Relaxed structures: Ag5Cu3

A uniaxial stress strained Ag5Cu3 along [010]. Positive strain is tensile. Indices refer to the conventional cell of the ordered crystal (Amm2). On the tetragonal axes of the simpler crystal in which Cu and Ag aren't told apart, [010] is of the type <100>. The atoms and the rest of the lattice relaxed, so that the only stress is the imposed one.

Ag5Cu3 (Amm2), relaxed in PBEsol (VASP):
{"group": "Amm2", "cell": {"a": 2.835, "b": 5.703, "c": 14.549}, "sites": [["Ag", "2a", 0, 0, 0.2759], ["Ag", "2a", 0, 0, 0.4946], ["Ag", "2a", 0, 0, 0.7633], ["Ag", "4e", 0.5, 0.242, 0.1286], ["Cu", "2a", 0, 0, 0.0012], ["Cu", "4e", 0.5, 0.2223, 0.8898]]}

Ag5Cu3 (Amm2), -1.6% uniaxial strain along [010], relaxed in r2SCAN (VASP):
{"group": "Amm2", "cell": {"a": 2.86, "b": 5.68, "c": 14.876}, "sites": [["Ag", "2a", 0, 0, 0.2765], ["Ag", "2a", 0, 0, 0.4941], ["Ag", "2a", 0, 0, 0.7639], ["Ag", "4e", 0.5, 0.2427, 0.1283], ["Cu", "2a", 0, 0, 0.0005], ["Cu", "4e", 0.5, 0.2215, 0.8901]]}

Ag5Cu3 (Amm2), -1.6% uniaxial strain along [010], relaxed in PBEsol (VASP):
{"group": "Amm2", "cell": {"a": 2.829, "b": 5.611, "c": 14.762}, "sites": [["Ag", "2a", 0, 0, 0.275], ["Ag", "2a", 0, 0, 0.4952], ["Ag", "2a", 0, 0, 0.7639], ["Ag", "4e", 0.5, 0.2433, 0.1288], ["Cu", "2a", 0, 0, 0.0011], ["Cu", "4e", 0.5, 0.2245, 0.8896]]}

Ag5Cu3 (Amm2), -0.8% uniaxial strain along [010], relaxed in r2SCAN (VASP):
{"group": "Amm2", "cell": {"a": 2.864, "b": 5.726, "c": 14.762}, "sites": [["Ag", "2a", 0, 0, 0.277], ["Ag", "2a", 0, 0, 0.4938], ["Ag", "2a", 0, 0, 0.7636], ["Ag", "4e", 0.5, 0.242, 0.1282], ["Cu", "2a", 0, 0, 0.0005], ["Cu", "4e", 0.5, 0.2205, 0.8902]]}

Ag5Cu3 (Amm2), -0.8% uniaxial strain along [010], relaxed in PBEsol (VASP):
{"group": "Amm2", "cell": {"a": 2.832, "b": 5.657, "c": 14.654}, "sites": [["Ag", "2a", 0, 0, 0.2754], ["Ag", "2a", 0, 0, 0.4949], ["Ag", "2a", 0, 0, 0.7636], ["Ag", "4e", 0.5, 0.2426, 0.1287], ["Cu", "2a", 0, 0, 0.0011], ["Cu", "4e", 0.5, 0.2234, 0.8897]]}

Ag5Cu3 (Amm2), +0.8% uniaxial strain along [010], relaxed in r2SCAN (VASP):
{"group": "Amm2", "cell": {"a": 2.867, "b": 5.819, "c": 14.572}, "sites": [["Ag", "2a", 0, 0, 0.2778], ["Ag", "2a", 0, 0, 0.4933], ["Ag", "2a", 0, 0, 0.7631], ["Ag", "4e", 0.5, 0.2405, 0.1281], ["Cu", "2a", 0, 0, 0.0006], ["Cu", "4e", 0.5, 0.2186, 0.8904]]}

Ag5Cu3 (Amm2), +0.8% uniaxial strain along [010], relaxed in PBEsol (VASP):
{"group": "Amm2", "cell": {"a": 2.837, "b": 5.748, "c": 14.45}, "sites": [["Ag", "2a", 0, 0, 0.2764], ["Ag", "2a", 0, 0, 0.4944], ["Ag", "2a", 0, 0, 0.763], ["Ag", "4e", 0.5, 0.2413, 0.1285], ["Cu", "2a", 0, 0, 0.0013], ["Cu", "4e", 0.5, 0.2213, 0.8899]]}

Ag5Cu3 (Amm2), +1.6% uniaxial strain along [010], relaxed in r2SCAN (VASP):
{"group": "Amm2", "cell": {"a": 2.868, "b": 5.865, "c": 14.471}, "sites": [["Ag", "2a", 0, 0, 0.2783], ["Ag", "2a", 0, 0, 0.4931], ["Ag", "2a", 0, 0, 0.7627], ["Ag", "4e", 0.5, 0.2398, 0.128], ["Cu", "2a", 0, 0, 0.0007], ["Cu", "4e", 0.5, 0.2178, 0.8905]]}

Ag5Cu3 (Amm2), +1.6% uniaxial strain along [010], relaxed in PBEsol (VASP):
{"group": "Amm2", "cell": {"a": 2.839, "b": 5.794, "c": 14.347}, "sites": [["Ag", "2a", 0, 0, 0.2768], ["Ag", "2a", 0, 0, 0.4941], ["Ag", "2a", 0, 0, 0.7627], ["Ag", "4e", 0.5, 0.2405, 0.1284], ["Cu", "2a", 0, 0, 0.0014], ["Cu", "4e", 0.5, 0.2205, 0.89]]}

Ag5Cu3 (Amm2), +1.6% uniaxial strain along [010], other dimensions held, relaxed in r2SCAN (VASP):
{"group": "Amm2", "cell": {"a": 2.866, "b": 5.865, "c": 14.662}, "sites": [["Ag", "2a", 0, 0, 0.2784], ["Ag", "2a", 0, 0, 0.4929], ["Ag", "2a", 0, 0, 0.7629], ["Ag", "4e", 0.5, 0.2401, 0.1279], ["Cu", "2a", 0, 0, 0.0007], ["Cu", "4e", 0.5, 0.2173, 0.8905]]}

Ag5Cu3 (Amm2), +1.6% uniaxial strain along [010], other dimensions held, relaxed in PBEsol (VASP):
{"group": "Amm2", "cell": {"a": 2.835, "b": 5.794, "c": 14.549}, "sites": [["Ag", "2a", 0, 0, 0.2767], ["Ag", "2a", 0, 0, 0.4941], ["Ag", "2a", 0, 0, 0.7628], ["Ag", "4e", 0.5, 0.2409, 0.1284], ["Cu", "2a", 0, 0, 0.0014], ["Cu", "4e", 0.5, 0.2203, 0.8899]]}
